Relaxed structures: ThCu2Si2

One point defect at a time was put into ThCu2Si2: Cu-on-Si antisite; Cu vacancy; Cu interstitial. The perfect cell has 25 atoms. Its lattice was held, and the atoms relaxed.

ThCu2Si2 (I4/mmm), relaxed in r2SCAN+D3(BJ):
{"group": "I4/mmm", "cell": {"a": 4.095, "c": 9.688}, "sites": [["Cu", "4d", 0, 0.5, 0.25], ["Si", "4e", 0, 0, 0.3773], ["Th", "2a", 0, 0, 0]]}

A neutral Cu-on-Si antisite in ThCu2Si2 (I4/mmm), 25-atom cell, relaxed in r2SCAN:
{"group": "I4", "cell": {"a": 9.208, "c": 9.743}, "sites": [["Cu", "2a", 0, 0, 0.8196], ["Cu", "4b", 0, 0.5, 0.4503], ["Cu", "8c", 0.0985, 0.1976, 0.4479], ["Cu", "8c", 0.1017, 0.2039, 0.9536], ["Si", "2a", 0, 0, 0.5814], ["Si", "8c", 0.1003, 0.6999, 0.0752], ["Si", "8c", 0.1016, 0.6993, 0.3215], ["Th", "2a", 0, 0, 0.1932], ["Th", "8c", 0.0991, 0.7014, 0.703]]}

A neutral Cu-on-Si antisite in ThCu2Si2 (I4/mmm), 25-atom cell, relaxed in PBEsol:
{"group": "I4", "cell": {"a": 9.125, "c": 9.707}, "sites": [["Cu", "2a", 0, 0, 0.8184], ["Cu", "4b", 0, 0.5, 0.4504], ["Cu", "8c", 0.0985, 0.1977, 0.4481], ["Cu", "8c", 0.1012, 0.2031, 0.9534], ["Si", "2a", 0, 0, 0.5812], ["Si", "8c", 0.1006, 0.6998, 0.0754], ["Si", "8c", 0.1017, 0.6992, 0.3218], ["Th", "2a", 0, 0, 0.194], ["Th", "8c", 0.0992, 0.7011, 0.7027]]}

A neutral Cu-on-Si antisite in ThCu2Si2 (I4/mmm), 25-atom cell, relaxed in r2SCAN+D3(BJ):
{"group": "I4", "cell": {"a": 9.158, "c": 9.688}, "sites": [["Cu", "2a", 0, 0, 0.8194], ["Cu", "4b", 0, 0.5, 0.4503], ["Cu", "8c", 0.0986, 0.1978, 0.448], ["Cu", "8c", 0.1016, 0.2037, 0.9536], ["Si", "2a", 0, 0, 0.5811], ["Si", "8c", 0.1003, 0.6999, 0.0753], ["Si", "8c", 0.1016, 0.6993, 0.3216], ["Th", "2a", 0, 0, 0.1936], ["Th", "8c", 0.0991, 0.7014, 0.7029]]}

A neutral Cu vacancy in ThCu2Si2 (I4/mmm), 25-atom cell, relaxed in r2SCAN:
{"group": "I-4", "cell": {"a": 9.208, "c": 9.743}, "sites": [["Cu", "2c", 0, 0.5, 0.25], ["Cu", "8g", 0.0989, 0.2013, 0.2492], ["Cu", "8g", 0.1014, 0.1999, 0.7486], ["Si", "4e", 0, 0, 0.3772], ["Si", "8g", 0.0975, 0.6964, 0.8739], ["Si", "8g", 0.1003, 0.7004, 0.1212], ["Th", "2a", 0, 0, 0], ["Th", "8g", 0.0992, 0.6976, 0.5051]]}

A neutral Cu vacancy in ThCu2Si2 (I4/mmm), 25-atom cell, relaxed in PBEsol:
{"group": "I-4", "cell": {"a": 9.125, "c": 9.707}, "sites": [["Cu", "2c", 0, 0.5, 0.25], ["Cu", "8g", 0.1009, 0.2009, 0.2489], ["Cu", "8g", 0.1016, 0.1996, 0.749], ["Si", "4e", 0, 0, 0.3767], ["Si", "8g", 0.0955, 0.6927, 0.872], ["Si", "8g", 0.0995, 0.7005, 0.1206], ["Th", "2a", 0, 0, 0], ["Th", "8g", 0.0998, 0.6988, 0.5034]]}

A neutral Cu vacancy in ThCu2Si2 (I4/mmm), 25-atom cell, relaxed in r2SCAN+D3(BJ):
{"group": "I-4", "cell": {"a": 9.158, "c": 9.688}, "sites": [["Cu", "2c", 0, 0.5, 0.25], ["Cu", "8g", 0.0993, 0.2013, 0.2492], ["Cu", "8g", 0.1015, 0.1998, 0.7487], ["Si", "4e", 0, 0, 0.3771], ["Si", "8g", 0.0971, 0.6956, 0.8733], ["Si", "8g", 0.1, 0.7004, 0.1209], ["Th", "2a", 0, 0, 0], ["Th", "8g", 0.0993, 0.6978, 0.5049]]}

A neutral Cu interstitial in ThCu2Si2 (I4/mmm), 25-atom cell, relaxed in r2SCAN:
{"group": "C2/m", "cell": {"a": 13.022, "b": 9.743, "c": 9.208, "beta": 135.0}, "sites": [["Cu", "2d", 0, 0.5, 0.5], ["Cu", "4h", 0, 0.2476, 0.5], ["Cu", "8j", 0.098, 0.2551, 0.8939], ["Cu", "8j", 0.2013, 0.2468, 0.3026], ["Si", "4g", 0, 0.1267, 0], ["Si", "8j", 0.1015, 0.3775, 0.3995], ["Si", "8j", 0.1999, 0.124, 0.793], ["Th", "2b", 0, 0.5, 0], ["Th", "4i", 0.0996, 0, 0.3983], ["Th", "4i", 0.2369, 0.5, 0.859]]}

A neutral Cu interstitial in ThCu2Si2 (I4/mmm), 25-atom cell, relaxed in PBEsol:
{"group": "C2/m", "cell": {"a": 12.905, "b": 9.707, "c": 9.125, "beta": 135.0}, "sites": [["Cu", "2d", 0, 0.5, 0.5], ["Cu", "4h", 0, 0.2482, 0.5], ["Cu", "8j", 0.0991, 0.2551, 0.8951], ["Cu", "8j", 0.2018, 0.2467, 0.3029], ["Si", "4g", 0, 0.1275, 0], ["Si", "8j", 0.1016, 0.3773, 0.3985], ["Si", "8j", 0.1995, 0.124, 0.7924], ["Th", "2b", 0, 0.5, 0], ["Th", "4i", 0.0995, 0, 0.3979], ["Th", "4i", 0.2369, 0.5, 0.8589]]}

A neutral Cu interstitial in ThCu2Si2 (I4/mmm), 25-atom cell, relaxed in r2SCAN+D3(BJ):
{"group": "C2/m", "cell": {"a": 12.951, "b": 9.688, "c": 9.158, "beta": 135.0}, "sites": [["Cu", "2d", 0, 0.5, 0.5], ["Cu", "4h", 0, 0.2476, 0.5], ["Cu", "8j", 0.0981, 0.255, 0.8941], ["Cu", "8j", 0.2013, 0.2468, 0.3025], ["Si", "4g", 0, 0.1267, 0], ["Si", "8j", 0.1016, 0.3774, 0.3994], ["Si", "8j", 0.1999, 0.124, 0.793], ["Th", "2b", 0, 0.5, 0], ["Th", "4i", 0.0996, 0, 0.3981], ["Th", "4i", 0.2366, 0.5, 0.8585]]}
